Relaxed structures: KRuO3

In KRuO3, one Ru atom in 8 was replaced by Fe or Ir. All runs used one cell of 40 atoms, in which the atoms and the lattice relaxed.

KRuO3 (R-3m), relaxed in HSE06:
{"group": "R-3m", "cell": {"a": 5.331, "c": 17.42}, "sites": [["K", "6c", 0, 0, 0.1263], ["O", "18h", 0.0021, 0.5011, 0.9335], ["Ru", "6c", 0, 0, 0.334]]}

Fe substituting for Ru in KRuO3 (R-3m), 1 in 8, spin-polarized, relaxed in r2SCAN:
{"group": "R3m", "cell": {"a": 10.637, "c": 17.171}, "sites": [["Fe", "3a", 0, 0, 0.3337], ["K", "3a", 0, 0, 0.127], ["K", "3a", 0, 0, 0.874], ["K", "9b", 0.0017, 0.5008, 0.8742], ["K", "9b", 0.0039, 0.502, 0.1255], ["O", "9b", 0.0834, 0.1669, 0.7352], ["O", "9b", 0.0843, 0.1686, 0.5985], ["O", "9b", 0.1595, 0.0798, 0.2657], ["O", "9b", 0.1616, 0.0808, 0.4008], ["O", "18c", 0.0012, 0.25, 0.9319], ["O", "18c", 0.0031, 0.2511, 0.068], ["Ru", "3a", 0, 0, 0.6662], ["Ru", "9b", 0.168, 0.3359, 0.6674], ["Ru", "9b", 0.1705, 0.3409, 0.9993]]}

Fe substituting for Ru in KRuO3 (R-3m), 1 in 8, spin-polarized, relaxed in PBEsol (doubtful):
{"group": "R3m", "cell": {"a": 10.619, "c": 17.055}, "sites": [["Fe", "3a", 0, 0, 0.3337], ["K", "3a", 0, 0, 0.1262], ["K", "3a", 0, 0, 0.875], ["K", "9b", 0.0022, 0.5011, 0.8753], ["K", "9b", 0.0044, 0.5022, 0.1243], ["O", "9b", 0.0832, 0.1664, 0.7353], ["O", "9b", 0.0841, 0.1683, 0.5984], ["O", "9b", 0.1593, 0.0796, 0.266], ["O", "9b", 0.1613, 0.0806, 0.4004], ["O", "18c", 0.0007, 0.2509, 0.9316], ["O", "18c", 0.0029, 0.2522, 0.0684], ["Ru", "3a", 0, 0, 0.6662], ["Ru", "9b", 0.1676, 0.3352, 0.6675], ["Ru", "9b", 0.1702, 0.3405, 0.9992]]}

Fe substituting for Ru in KRuO3 (R-3m), 1 in 8, spin-polarized, relaxed in HSE06 (doubtful):
{"group": "R3m", "cell": {"a": 10.591, "c": 17.528}, "sites": [["Fe", "3a", 0, 0, 0.3338], ["K", "3a", 0, 0, 0.1285], ["K", "3a", 0, 0, 0.8729], ["K", "9b", 0.0027, 0.5014, 0.8735], ["K", "9b", 0.0048, 0.5024, 0.126], ["O", "9b", 0.0847, 0.1695, 0.7333], ["O", "9b", 0.0859, 0.1717, 0.6], ["O", "9b", 0.1603, 0.0802, 0.267], ["O", "9b", 0.1633, 0.0816, 0.4], ["O", "18c", 0.0018, 0.2461, 0.0654], ["O", "18c", 0.0881, 0.4214, 0.6012], ["Ru", "3a", 0, 0, 0.666], ["Ru", "9b", 0.1683, 0.3366, 0.6673], ["Ru", "9b", 0.1708, 0.3415, 0.9994]]}

Ir substituting for Ru in KRuO3 (R-3m), 1 in 8, relaxed in r2SCAN:
{"group": "R3m", "cell": {"a": 10.737, "c": 17.102}, "sites": [["Ir", "3a", 0, 0, 0.3342], ["K", "3a", 0, 0, 0.1243], ["K", "3a", 0, 0, 0.8746], ["K", "9b", 0.1667, 0.3334, 0.2079], ["K", "9b", 0.1671, 0.3341, 0.4589], ["O", "9b", 0.0828, 0.1656, 0.7352], ["O", "9b", 0.0838, 0.1677, 0.598], ["O", "9b", 0.1668, 0.0834, 0.264], ["O", "9b", 0.169, 0.0845, 0.4029], ["O", "18c", 0.0007, 0.2494, 0.0685], ["O", "18c", 0.085, 0.4171, 0.5982], ["Ru", "3a", 0, 0, 0.6659], ["Ru", "9b", 0.0004, 0.5002, 0.334], ["Ru", "9b", 0.0011, 0.5006, 0.666]]}

Ir substituting for Ru in KRuO3 (R-3m), 1 in 8, relaxed in PBEsol:
{"group": "R3m", "cell": {"a": 10.724, "c": 17.007}, "sites": [["Ir", "3a", 0, 0, 0.3342], ["K", "3a", 0, 0, 0.1234], ["K", "3a", 0, 0, 0.8754], ["K", "9b", 0.1668, 0.3336, 0.2087], ["K", "9b", 0.1672, 0.3344, 0.4582], ["O", "9b", 0.0828, 0.1655, 0.7353], ["O", "9b", 0.0839, 0.1678, 0.598], ["O", "9b", 0.1668, 0.0834, 0.2639], ["O", "9b", 0.1692, 0.0846, 0.4029], ["O", "18c", 0.0008, 0.2494, 0.0686], ["O", "18c", 0.085, 0.417, 0.5981], ["Ru", "3a", 0, 0, 0.6659], ["Ru", "9b", 0.0004, 0.5002, 0.3341], ["Ru", "9b", 0.0013, 0.5006, 0.6659]]}

Ir substituting for Ru in KRuO3 (R-3m), 1 in 8, relaxed in HSE06:
{"group": "R3m", "cell": {"a": 10.678, "c": 17.451}, "sites": [["Ir", "3a", 0, 0, 0.3342], ["K", "3a", 0, 0, 0.1249], ["K", "3a", 0, 0, 0.8741], ["K", "9b", 0.1668, 0.3336, 0.2074], ["K", "9b", 0.1672, 0.3344, 0.4594], ["O", "9b", 0.0829, 0.1658, 0.733], ["O", "9b", 0.084, 0.1681, 0.6002], ["O", "9b", 0.1673, 0.0836, 0.2662], ["O", "9b", 0.1698, 0.0849, 0.4008], ["O", "18c", 0.0007, 0.2489, 0.0663], ["O", "18c", 0.0854, 0.4175, 0.6004], ["Ru", "3a", 0, 0, 0.6659], ["Ru", "9b", 0.0004, 0.5002, 0.666], ["Ru", "9b", 0.1668, 0.3337, 0.6673]]}
